Relaxed structures: Ba2HfZrO6

In Ba2HfZrO6, a fraction x of the Ba atoms was replaced by Sr. Every composition used one cell of 10 atoms with 2 of these sites, and the atoms and the lattice relaxed.

Ba2HfZrO6 (P4/mmm), relaxed in PBE (VASP):
{"group": "P4/mmm", "cell": {"a": 5.966, "c": 4.218}, "sites": [["Ba", "2f", 0, 0.5, 0], ["Hf", "1b", 0, 0, 0.5], ["O", "1a", 0, 0, 0], ["O", "1c", 0.5, 0.5, 0], ["O", "4k", 0.2487, 0.2487, 0.5], ["Zr", "1d", 0.5, 0.5, 0.5]]}
